Crystal record: AgLi3Se2 (Cmme)

AgLi3Se2 was modelled from InCu3O2 (Cmme; itself made from Cu2O by substitution) by replacing Cu by Li, then replacing O by Se, then replacing In by Ag.

Structure relaxed by PBEsol in the program VASP. Also run on that structure: PBE (GPAW). Relaxed separately: the machine-learned potential PET-OMat-S.

Computing times, on virtual CPUs of a shared server
Method | k-points | One run
PBEsol (VASP) | 5×5×3 | not given
PBE (GPAW) | 5×5×3 | 2.2 min on 2 CPUs
PET-OMat-S | n/a | under 1 s on 1 CPU
One run is the wall time to compute the 12-atom cell from scratch, at fixed geometry with those k-points, plus any analysis of its bands, orbitals and charges, which differs between methods.

The cell's proportions changed by 26% as it relaxed. A machine-learned potential finds that this structure, once disturbed, distorts and gains at least 132 meV per atom.

The crystal is orthorhombic (Cmme). Its primitive cell in POSCAR format:
AgLi3Se2
1.0
4.6008 -3.8904 0
4.6008 3.8904 0
0 0 8.3746
Se Li Ag
4 6 2
Direct
0.25 0.75 0.0958
0.75 0.25 0.9042
0.25 0.75 0.5525
0.75 0.25 0.4475
0.4783 0.5217 0.2929
0.0217 0.9783 0.2929
0.5217 0.4783 0.7071
0.5 0 0.5
0 0.5 0.5
0.9783 0.0217 0.7071
0.5 0 0
0 0.5 0

Band gap (eV): PBEsol gives 1.11, PBE gives 1.21
Formation energy (eV/atom): PBEsol gives −0.664, PET-OMat-S gives −0.741
Volume per atom (Å³): PBEsol gives 24.98, PET-OMat-S gives 26.57
Harmonic-mean electron mass (m_e): PBEsol gives 0.402

In PBEsol the gap is indirect; the valence edge is mainly Se p and Ag d.

At 0 K, PET-OMat-S finds it unstable, with imaginary vibration at the zone centre (down to 77i cm⁻¹).